Relaxed structures: Al4Se3S

In Al4Se3S, one Al atom in 16 (site 2 of 4) was replaced by Si, Fe or Zn. All runs used one cell of 32 atoms, in which the atoms and the lattice relaxed.

Si substituting for Al (site 2 of 4) in Al4Se3S (P3m1), 1 in 16, spin-polarized, relaxed in PBE+D3(BJ) (GPAW):
{"group": "P3m1", "cell": {"a": 7.345, "c": 16.031}, "sites": [["Al", "1a", 0, 0, 0.9174], ["Al", "1b", "1/3", "2/3", 0.4228], ["Al", "1b", "1/3", "2/3", 0.5823], ["Al", "3d", 0.0085, 0.5043, 0.9153], ["Al", "3d", 0.0134, 0.5067, 0.0728], ["Al", "3d", 0.3353, 0.1677, 0.5821], ["Al", "3d", 0.3355, 0.1677, 0.4223], ["S", "1b", "1/3", "2/3", 0.8469], ["S", "3d", 0.3308, 0.1654, 0.8565], ["Se", "1b", "1/3", "2/3", 0.1564], ["Se", "1c", "2/3", "1/3", 0.3449], ["Se", "1c", "2/3", "1/3", 0.6586], ["Se", "3d", 0.1663, 0.3326, 0.6566], ["Se", "3d", 0.1665, 0.3329, 0.3479], ["Se", "3d", 0.3263, 0.1632, 0.1458], ["Si", "1a", 0, 0, 0.0726]]}

Fe substituting for Al (site 2 of 4) in Al4Se3S (P3m1), 1 in 16, spin-polarized, relaxed in PBE+D3(BJ) (GPAW):
{"group": "P3m1", "cell": {"a": 7.404, "c": 15.807}, "sites": [["Al", "1a", 0, 0, 0.9252], ["Al", "1b", "1/3", "2/3", 0.4201], ["Al", "1b", "1/3", "2/3", 0.582], ["Al", "3d", 0.0027, 0.5014, 0.9144], ["Al", "3d", 0.0039, 0.5019, 0.0749], ["Al", "3d", 0.3345, 0.1673, 0.5823], ["Al", "3d", 0.3347, 0.1674, 0.4201], ["Fe", "1a", 0, 0, 0.0834], ["S", "1b", "1/3", "2/3", 0.8491], ["S", "3d", 0.3273, 0.1636, 0.8557], ["Se", "1b", "1/3", "2/3", 0.1519], ["Se", "1c", "2/3", "1/3", 0.344], ["Se", "1c", "2/3", "1/3", 0.6585], ["Se", "3d", 0.1664, 0.3327, 0.3455], ["Se", "3d", 0.1666, 0.3331, 0.6568], ["Se", "3d", 0.3328, 0.1664, 0.1456]]}

Zn substituting for Al (site 2 of 4) in Al4Se3S (P3m1), 1 in 16, spin-polarized, relaxed in PBE+D3(BJ) (GPAW):
{"group": "P3m1", "cell": {"a": 7.421, "c": 15.693}, "sites": [["Al", "1a", 0, 0, 0.9153], ["Al", "1b", "1/3", "2/3", 0.4194], ["Al", "1b", "1/3", "2/3", 0.5827], ["Al", "3d", 0.3335, 0.1668, 0.5827], ["Al", "3d", 0.3339, 0.1669, 0.4194], ["Al", "3d", 0.5017, 0.0033, 0.9161], ["Al", "3d", 0.5044, 0.0087, 0.0797], ["S", "1b", "1/3", "2/3", 0.8549], ["S", "3d", 0.3334, 0.1667, 0.851], ["Se", "1b", "1/3", "2/3", 0.1473], ["Se", "1c", "2/3", "1/3", 0.3442], ["Se", "1c", "2/3", "1/3", 0.6579], ["Se", "3d", 0.1666, 0.3332, 0.3447], ["Se", "3d", 0.1667, 0.3333, 0.6577], ["Se", "3d", 0.3303, 0.1652, 0.151], ["Zn", "1a", 0, 0, 0.0716]]}
